Relaxed structures: CuO2F

Biaxial strain was applied to CuO2F in the (001) plane. Positive strain is tensile. Indices refer to the conventional cell of the ordered crystal (C2221). The atoms and the rest of the lattice relaxed, so that the only stress is the imposed one.

CuO2F (C2221), relaxed in vdW-DF-C09 (SIESTA):
{"group": "C222_1", "cell": {"a": 5.483, "b": 6.319, "c": 4.65}, "sites": [["Cu", "4b", 0, 0.2107, 0.75], ["F", "4a", 0.1402, 0, 0.5], ["O", "8c", 0.1395, 0.3977, 0.4734]]}

CuO2F (C2221), -1% biaxial strain in the (001) plane, relaxed in r2SCAN+D3(BJ) (VASP):
{"group": "C222_1", "cell": {"a": 5.635, "b": 6.22, "c": 4.625}, "sites": [["Cu", "4b", 0, 0.2129, 0.25], ["F", "4a", 0.1269, 0, 0], ["O", "8c", 0.1385, 0.3957, 0.9785]]}

CuO2F (C2221), -1% biaxial strain in the (001) plane, relaxed in rev-vdW-DF2 (VASP):
{"group": "C222_1", "cell": {"a": 5.81, "b": 6.301, "c": 4.647}, "sites": [["Cu", "4b", 0, 0.213, 0.25], ["F", "4a", 0.1245, 0, 0], ["O", "8c", 0.1343, 0.3968, 0.9769]]}

CuO2F (C2221), -1% biaxial strain in the (001) plane, relaxed in vdW-DF-C09 (SIESTA):
{"group": "C222_1", "cell": {"a": 5.428, "b": 6.255, "c": 4.699}, "sites": [["Cu", "4b", 0, 0.2097, 0.25], ["F", "4a", 0.1432, 0, 0], ["O", "8c", 0.141, 0.3966, 0.9739]]}

CuO2F (C2221), -2% biaxial strain in the (001) plane, relaxed in r2SCAN+D3(BJ) (VASP):
{"group": "C222_1", "cell": {"a": 5.579, "b": 6.158, "c": 4.67}, "sites": [["Cu", "4b", 0, 0.2119, 0.75], ["F", "4a", 0.1298, 0, 0.5], ["O", "8c", 0.1399, 0.3946, 0.479]]}

CuO2F (C2221), -2% biaxial strain in the (001) plane, relaxed in rev-vdW-DF2 (VASP):
{"group": "C222_1", "cell": {"a": 5.751, "b": 6.237, "c": 4.691}, "sites": [["Cu", "4b", 0, 0.2121, 0.25], ["F", "4a", 0.1272, 0, 0], ["O", "8c", 0.1357, 0.3957, 0.9775]]}

CuO2F (C2221), -2% biaxial strain in the (001) plane, relaxed in vdW-DF-C09 (SIESTA):
{"group": "C222_1", "cell": {"a": 5.374, "b": 6.192, "c": 4.747}, "sites": [["Cu", "4b", 0, 0.2086, 0.25], ["F", "4a", 0.1465, 0, 0], ["O", "8c", 0.1427, 0.3955, 0.9745]]}

CuO2F (C2221), -3% biaxial strain in the (001) plane, relaxed in r2SCAN+D3(BJ) (VASP) (doubtful):
{"group": "C222_1", "cell": {"a": 5.522, "b": 6.095, "c": 4.715}, "sites": [["Cu", "4b", 0, 0.211, 0.25], ["F", "4a", 0.1328, 0, 0], ["O", "8c", 0.1414, 0.3935, 0.9795]]}

CuO2F (C2221), -3% biaxial strain in the (001) plane, relaxed in rev-vdW-DF2 (VASP):
{"group": "C222_1", "cell": {"a": 5.692, "b": 6.174, "c": 4.737}, "sites": [["Cu", "4b", 0, 0.2111, 0.75], ["F", "4a", 0.13, 0, 0.5], ["O", "8c", 0.1372, 0.3946, 0.478]]}

CuO2F (C2221), -3% biaxial strain in the (001) plane, relaxed in vdW-DF-C09 (SIESTA):
{"group": "C222_1", "cell": {"a": 5.319, "b": 6.129, "c": 4.797}, "sites": [["Cu", "4b", 0, 0.2075, 0.75], ["F", "4a", 0.1498, 0, 0.5], ["O", "8c", 0.1444, 0.3943, 0.4751]]}

CuO2F (C2221), -3% biaxial strain in the (001) plane, other dimensions held, relaxed in r2SCAN+D3(BJ) (VASP):
{"group": "C222_1", "cell": {"a": 5.522, "b": 6.095, "c": 4.583}, "sites": [["Cu", "4b", 0, 0.2115, 0.25], ["F", "4a", 0.1365, 0, 0], ["O", "8c", 0.1439, 0.3937, 0.9774]]}

CuO2F (C2221), -3% biaxial strain in the (001) plane, other dimensions held, relaxed in rev-vdW-DF2 (VASP):
{"group": "C222_1", "cell": {"a": 5.692, "b": 6.174, "c": 4.602}, "sites": [["Cu", "4b", 0, 0.2117, 0.75], ["F", "4a", 0.1338, 0, 0.5], ["O", "8c", 0.1399, 0.3948, 0.4759]]}

CuO2F (C2221), -3% biaxial strain in the (001) plane, other dimensions held, relaxed in vdW-DF-C09 (SIESTA):
{"group": "C222_1", "cell": {"a": 5.319, "b": 6.129, "c": 4.65}, "sites": [["Cu", "4b", 0, 0.2085, 0.75], ["F", "4a", 0.1527, 0, 0.5], ["O", "8c", 0.1461, 0.3946, 0.4731]]}
